Computed properties of Sr4GeS5 (I4/mmm)

Sr4GeS5 was derived from Sr4PbS5 (I4/mmm) by replacing Pb by Ge.

How was it computed?
We optimised the atoms and lattice with plane-wave r2SCAN in our DFT code, keeping the symmetry. We then ran the hybrid HSE06 (VASP) on the result. For comparison we relaxed it with PBEsol (our DFT code) and the machine-learned potential PET-OMAD-S.

Computing times, on virtual CPUs of a shared Intel Xeon server
Method | k-points | One run
r2SCAN (our DFT code) | 6×6×6 | 3 min on 1 CPU
PBEsol (our DFT code) | 6×6×6 | 1.9 min on 1 CPU
r2SCAN+SOC (our DFT code) | 6×6×6 | 2.5 min on 2 CPUs
DD-RSH-CAM (our DFT code) | 4×4×4 | 3.4 min on 2 CPUs
HSE06 (VASP) | 4×4×4 | not given
PET-OMAD-S | n/a | under 1 s on 1 CPU
One run is the wall time to compute the 10-atom cell from scratch, at fixed geometry with those k-points, plus any analysis of its bands, orbitals and charges, which differs between methods. One run of DD-RSH-CAM (our DFT code) leaves out the run for its permittivity.

A machine-learned potential finds that this structure, once disturbed, distorts and gains at least 41 meV per atom. The formation energy's elemental references include the S8 molecule.

Where are the atoms?
The crystal is tetragonal, I4/mmm (No. 139), with a = 4.207 Å, c = 29.686 Å. Its sites are S 2b (0, 0, 1/2), 4e (0, 0, 0.0953), 4e (0, 0, 0.3008); Sr 4e (0, 0, 0.1987), 4e (0, 0, 0.4033); Ge 2a (0, 0, 0). Sr has 6 S at 2.87 to 3.07 Å; Ge has 6 S at 2.83 to 2.97 Å.

What is known of its stability?
At 0 K, r2SCAN finds it unstable, with imaginary vibration at the zone centre (down to 199i cm⁻¹).

What does the calculation predict?
Property | r2SCAN | HSE06 | PBEsol | PET-OMAD-S
Band gap (eV) | 1.44 | 1.84 | 1.21 | n/a
Formation energy (eV/atom) | −1.972 | n/a | −1.777 | −1.777
Volume per atom (Å³) | 26.26 | n/a | 25.31 | 25.30
Bulk modulus (GPa) | n/a | n/a | 56 | 55
Harmonic-mean electron mass (m_e) | 0.243 | n/a | 0.228 | n/a
Harmonic-mean hole mass (m_e) | 0.27 | n/a | 0.26 | n/a

In r2SCAN the gap is direct; the valence edge is mainly S p and Ge s; the conduction edge is mainly Ge p.